Cu3AgGe2S6 (P1)

This crystal was derived from Cu2GeS3 (Imm2) by replacing 25% of the Cu by Ag in an ordered pattern.

The geometry is from r2SCAN (VASP, 500 eV cutoff). Values from PBEsol (VASP) and the machine-learned potential PET-OMAD-S follow a separate relaxation.

Computing times, on virtual CPUs of a shared Intel Xeon server
Method | k-points | One run
r2SCAN (VASP) | 6×6×6 | not given
r2SCAN (GPAW) | 6×6×6 | 8.2 min on 8 CPUs
PBEsol (VASP) | 6×6×6 | not given
HSE06 (VASP) | 6×6×6 | not given
PET-OMAD-S | n/a | under 1 s on 1 CPU
One run is the wall time to compute the 12-atom cell from scratch, at fixed geometry with those k-points, plus any analysis of its bands, orbitals and charges, which differs between methods. HSE06 (VASP) takes its exact exchange from every second k-point along each axis.

The formation energy's elemental references include the S8 molecule. The density of states is a broadened average over interpolated bands, and can be 20% or more from the value at the Fermi level itself.

data_Cu3AgGe2S6
_symmetry_space_group_name_H-M 'P1'
_symmetry_Int_Tables_number 1
_cell_length_a 6.534
_cell_length_b 6.54
_cell_length_c 6.589
_cell_angle_alpha 99.76
_cell_angle_beta 99.92
_cell_angle_gamma 119.45
loop_
_atom_site_label
_atom_site_fract_x
_atom_site_fract_y
_atom_site_fract_z
S1 0.8738 0.8446 0.6337
S2 0.3726 0.3706 0.1345
S3 0.0444 0.7055 0.1262
S4 0.5113 0.2078 0.64
S5 0.226 0.5669 0.634
S6 0.7031 0.0345 0.1006
Ag1 0.8237 0.164 0.5034
Cu1 0.3353 0.6617 0.0045
Cu2 0.1662 0.8309 0.4886
Cu3 0.6728 0.3436 0.0059
Ge1 0.988 0.9813 0.0119
Ge2 0.4809 0.4868 0.5185

Property | r2SCAN | PBEsol | PET-OMAD-S
Formation energy (eV/atom) | −0.378 | −0.323 | −0.328
Volume per atom (Å³) | 19.22 | 18.83 | 18.78
Bulk modulus (GPa) | n/a | n/a | 77
Density of states within 0.4 eV of E_F (states/eV per atom) | 0.12 | 0.15 | n/a

It has no band gap in r2SCAN, and the states at the Fermi level are mainly Cu d and S p.

At 0 K, PET-OMAD-S finds no imaginary vibration at the zone centre. Its r2SCAN energy of mixing from Cu2GeS3 and Ag2GeS3 in the Imm2 structure is +9 meV/atom.